Relaxed structures: Pd2O3

One point defect at a time was put into Pd2O3: Pd vacancy (site 2 of 3); Pd interstitial; C interstitial. The perfect cell has 30 atoms. Its lattice was held, and the atoms relaxed.

Pd2O3 (Cmmm), relaxed in r2SCAN (VASP):
{"group": "Cmmm", "cell": {"a": 7.364, "b": 10.067, "c": 3.073}, "sites": [["O", "4j", 0, 0.1405, 0.5], ["O", "8p", 0.1991, 0.3715, 0], ["Pd", "2a", 0, 0, 0], ["Pd", "2b", 0, 0.5, 0], ["Pd", "4f", 0.25, 0.25, 0.5]]}

Pd2O3 (Cmmm), relaxed in PBEsol (VASP):
{"group": "Cmmm", "cell": {"a": 7.294, "b": 10.015, "c": 3.069}, "sites": [["O", "4j", 0, 0.1391, 0.5], ["O", "8p", 0.2013, 0.3723, 0], ["Pd", "2a", 0, 0, 0], ["Pd", "2b", 0, 0.5, 0], ["Pd", "4f", 0.25, 0.25, 0.5]]}

A neutral Pd vacancy (site 2 of 3) in Pd2O3 (Cmmm), 30-atom cell, relaxed in r2SCAN (VASP):
{"group": "C2/m", "cell": {"a": 9.592, "b": 10.067, "c": 7.98, "beta": 117.5}, "sites": [["O", "4h", 0, 0.3599, 0.5], ["O", "8j", 0.064, 0.3652, 0.8711], ["O", "8j", 0.1022, 0.1275, 0.7993], ["O", "8j", 0.1666, 0.1401, 0.1653], ["O", "8j", 0.235, 0.1295, 0.5363], ["Pd", "2a", 0, 0, 0], ["Pd", "4e", 0.25, 0.25, 0], ["Pd", "4i", 0.1652, 0.5, 0.6704], ["Pd", "4i", 0.1693, 0, 0.6671], ["Pd", "8j", 0.0809, 0.2498, 0.3314]]}

A neutral Pd vacancy (site 2 of 3) in Pd2O3 (Cmmm), 30-atom cell, relaxed in PBEsol (VASP):
{"group": "C2/m", "cell": {"a": 9.533, "b": 10.015, "c": 7.913, "beta": 117.1}, "sites": [["O", "4h", 0, 0.3615, 0.5], ["O", "8j", 0.0652, 0.3657, 0.8698], ["O", "8j", 0.1011, 0.1268, 0.8002], ["O", "8j", 0.1664, 0.1389, 0.165], ["O", "8j", 0.2351, 0.1289, 0.5341], ["Pd", "2a", 0, 0, 0], ["Pd", "4e", 0.25, 0.25, 0], ["Pd", "4i", 0.165, 0.5, 0.6709], ["Pd", "4i", 0.1669, 0, 0.6647], ["Pd", "8j", 0.0811, 0.2497, 0.3317]]}

A neutral Pd interstitial in Pd2O3 (Cmmm), 30-atom cell, relaxed in r2SCAN (VASP):
{"group": "P-1", "cell": {"a": 6.953, "b": 6.953, "c": 7.98, "alpha": 108.58, "beta": 108.58, "gamma": 92.77}, "sites": [["O", "2i", 0.1379, 0.9522, 0.3027], ["O", "2i", 0.1384, 0.7863, 0.5703], ["O", "2i", 0.1404, 0.8934, 0.9701], ["O", "2i", 0.1454, 0.3581, 0.9957], ["O", "2i", 0.1934, 0.4422, 0.3614], ["O", "2i", 0.198, 0.548, 0.7607], ["O", "2i", 0.4496, 0.6446, 0.269], ["O", "2i", 0.466, 0.2224, 0.3023], ["O", "2i", 0.4714, 0.1249, 0.9145], ["Pd", "1b", 0, 0, 0.5], ["Pd", "1g", 0, 0.5, 0.5], ["Pd", "1h", 0.5, 0.5, 0.5], ["Pd", "2i", 0.1573, 0.661, 0.1539], ["Pd", "2i", 0.1602, 0.1683, 0.1598], ["Pd", "2i", 0.3327, 0.8352, 0.8307], ["Pd", "2i", 0.3407, 0.3459, 0.8538], ["Pd", "2i", 0.3743, 0.1253, 0.5183]]}

A neutral Pd interstitial in Pd2O3 (Cmmm), 30-atom cell, relaxed in PBEsol (VASP):
{"group": "P-1", "cell": {"a": 6.913, "b": 6.913, "c": 7.913, "alpha": 108.3, "beta": 108.3, "gamma": 92.82}, "sites": [["O", "2i", 0.1358, 0.9478, 0.3027], ["O", "2i", 0.1391, 0.7865, 0.571], ["O", "2i", 0.14, 0.8903, 0.9732], ["O", "2i", 0.1461, 0.3593, 0.9945], ["O", "2i", 0.1931, 0.4457, 0.3583], ["O", "2i", 0.196, 0.5492, 0.7623], ["O", "2i", 0.4516, 0.6444, 0.2755], ["O", "2i", 0.4666, 0.2218, 0.3039], ["O", "2i", 0.4729, 0.1251, 0.9125], ["Pd", "1b", 0, 0, 0.5], ["Pd", "1g", 0, 0.5, 0.5], ["Pd", "1h", 0.5, 0.5, 0.5], ["Pd", "2i", 0.157, 0.6592, 0.1564], ["Pd", "2i", 0.1607, 0.1681, 0.1601], ["Pd", "2i", 0.3325, 0.8356, 0.8316], ["Pd", "2i", 0.3413, 0.3473, 0.8525], ["Pd", "2i", 0.3712, 0.122, 0.5155]]}

A neutral C interstitial in Pd2O3 (Cmmm), 30-atom cell, relaxed in r2SCAN (VASP):
31
Lattice="3.6822 -5.0337 3.073 3.6822 5.0337 3.073 -7.3644 0 3.073" pbc="T T T"
O -0.037 -1.506 1.517
O 0.032 1.308 1.487
O -2.214 -1.141 2.738
Pd -3.716 0.03 2.866
Pd 0.027 -0.005 3.021
O 1.58 -3.839 3.056
O 2.209 -1.328 3.119
O 2.128 1.182 3.073
O -2.217 1.293 3.063
O 1.426 3.578 3.052
Pd 3.675 4.899 3.082
Pd 3.619 0.019 3.262
C -2.015 -3.369 4.612
Pd 1.865 -2.553 4.611
Pd -5.508 -2.513 4.621
O -0.014 -1.306 4.567
O -0.013 1.439 4.623
Pd -5.541 2.412 4.593
Pd 1.817 2.432 4.621
Pd -1.866 2.508 4.616
Pd -2.098 -1.308 4.65
O -1.417 -3.574 5.799
Pd 0.082 -0.041 6.091
O -1.525 3.798 6.103
O 2.199 -1.275 6.161
Pd 3.737 -0.064 6.186
O -2.266 1.335 6.187
O -2.205 -1.11 6.562
O 2.363 1.461 6.56
O 0.019 -1.524 7.662
O 0.349 1.277 7.661

A neutral C interstitial in Pd2O3 (Cmmm), 30-atom cell, relaxed in PBEsol (VASP):
31
Lattice="3.6469 -5.0073 3.0692 3.6469 5.0073 3.0692 -7.2937 0 3.0692" pbc="T T T"
O -0.019 -1.489 1.52
O 0.027 1.285 1.488
Pd 1.8 2.397 1.518
O -2.169 -1.121 2.74
Pd -3.677 0.038 2.846
Pd 0.029 -0.02 3.021
O -2.179 1.289 3.05
O 1.574 -3.811 3.055
O 2.18 -1.309 3.114
O 2.091 1.176 3.074
O 1.445 3.587 3.052
Pd 3.642 4.868 3.072
Pd 3.585 0.03 3.271
C -2.019 -3.323 4.604
Pd -5.432 -2.495 4.613
Pd 1.855 -2.532 4.602
Pd -2.101 -1.298 4.647
O 0.017 -1.323 4.56
O -0.008 1.401 4.617
Pd 1.798 2.416 4.624
Pd -1.843 2.491 4.607
O -1.426 -3.572 5.796
Pd 0.071 -0.06 6.087
O -1.518 3.785 6.091
O 2.166 -1.259 6.152
Pd 3.7 -0.056 6.184
O -2.22 1.324 6.184
O 2.323 1.446 6.54
O -2.181 -1.103 6.551
O 0.3 1.252 7.647
O 0.014 -1.51 7.65
